Pd2Rh2Ni (Cm)

Pd2Rh2Ni was built from Rh4Ni (I4/m) by replacing 50% of the Rh by Pd in an ordered pattern.

How was it computed?
The geometry is from r2SCAN (VASP, 450 eV cutoff) under symmetry constraints. Values from PBEsol (VASP) and the machine-learned potential SevenNet-l3i5 follow a separate relaxation.

Computing times, on virtual CPUs of a shared AMD EPYC server
Method | k-points | One run
r2SCAN (VASP) | 12×12×12 | not given
r2SCAN (GPAW) | 12×12×12 | 86 min on 8 CPUs
PBEsol (VASP) | 12×12×12 | not given
SevenNet-l3i5 | n/a | under 1 s on 1 CPU
PBEsol+DMFT (w2dynamics) | 10×10×10 | not given
One run is the wall time to compute the 5-atom cell from scratch, at fixed geometry with those k-points, plus any analysis of its bands, orbitals and charges, which differs between methods. DMFT's k-points and times are for primitive cells, which can have fewer atoms, and one run covers its bands and all the iterations of its loop.

r2SCAN tends to overstate a metal's moments. The density of states is a broadened average over interpolated bands, and can be 20% or more from the value at the Fermi level itself. The spins were started parallel, and another order may lie lower.

What does the calculation predict?
Property | Method and value
Formation energy (eV/atom) | r2SCAN gives 0.070, PBEsol gives 0.087, SevenNet-l3i5 gives 0.094
Spin moment per atom (μB) | r2SCAN gives 0.81, PBEsol gives 0.17
Volume per atom (Å³) | r2SCAN gives 13.90, PBEsol gives 13.35, SevenNet-l3i5 gives 14.21
Bulk modulus (GPa) | SevenNet-l3i5 gives 219
Density of states within 0.4 eV of E_F (states/eV per atom) | r2SCAN gives 1.16, PBEsol gives 1.68

It has no band gap in r2SCAN, and the states at the Fermi level are mainly Rh d, Pd d and Ni d. Dynamical mean-field theory (PBEsol+DMFT in w2dynamics; U = 8.5 eV and J = 0.93 eV on Ni d; U = 5.1 eV and J = 0.7 eV on Pd d; U = 4.5 eV and J = 0.67 eV on Rh d) describes the paramagnet at 600 K. Such results depend on U and J. The paramagnet is a Fermi liquid. It has a mass enhancement of 1.6 and no large unscreened d moment.

What is known of its stability?
At 0 K, SevenNet-l3i5 finds no imaginary vibration in a supercell of 40 atoms. In r2SCAN it is unstable against its elements.

Where are the atoms?
The crystal is monoclinic (Cm). Its primitive cell in POSCAR format:
Pd2Rh2Ni
1.0
-3.0469 3.0287 1.8973
3.0469 -3.0287 1.8973
3.0239 3.0059 -1.8973
Ni Rh Pd
1 2 2
Direct
0 0.0057 0.0056
0.2013 0.4005 0.6018
0.4019 0.7903 0.1922
0.7963 0.6019 0.3981
0.6006 0.2017 0.8023